Computed properties of VHfS2Se2 (P-3m1)

This crystal was built from VPtS2Se2 (P-3m1; itself made from PtSe2 by substitution) by replacing Pt by Hf.

How was it computed?
The geometry is from PBE+D3(BJ) (VASP, 500 eV cutoff) under symmetry constraints.

Computing times, on virtual CPUs of a shared server
Method | k-points | One run
PBE+D3(BJ) (VASP) | 13×13×4 | 4.5 min on 4 CPUs
revTPSS (VASP) | 13×13×4 | 32 min on 4 CPUs
One run is the wall time to compute the 6-atom cell from scratch, at fixed geometry with those k-points, plus any analysis of its bands, orbitals and charges, which differs between methods.

A machine-learned potential finds that this structure, once disturbed, distorts and gains at least 10 meV per atom. The density of states is a broadened average over interpolated bands, and can be 20% or more from the value at the Fermi level itself. The formation energy's elemental references include the S8 molecule. The spins were started parallel, and another order may lie lower.

Where are the atoms?
The crystal is trigonal (P-3m1). Its primitive cell in POSCAR format:
VHfS2Se2
1.0
3.4864 0 0
-1.7432 3.0194 0
0 0 11.4064
S V Se Hf
2 1 2 1
Direct
0.3333 0.6667 0.116
0.6667 0.3333 0.884
0 0 0
0.6667 0.3333 0.352
0.3333 0.6667 0.648
0 0 0.5

What does the calculation predict?
Method | Formation energy (eV/atom) | Spin moment per atom (μB) | Volume per atom (Å³) | Density of states at E_F (states/eV per atom)
PBE+D3(BJ) | −1.051 | 0.18 | 20.01 | 0.38

It has no band gap in PBE+D3(BJ), and the states at the Fermi level are mainly V d.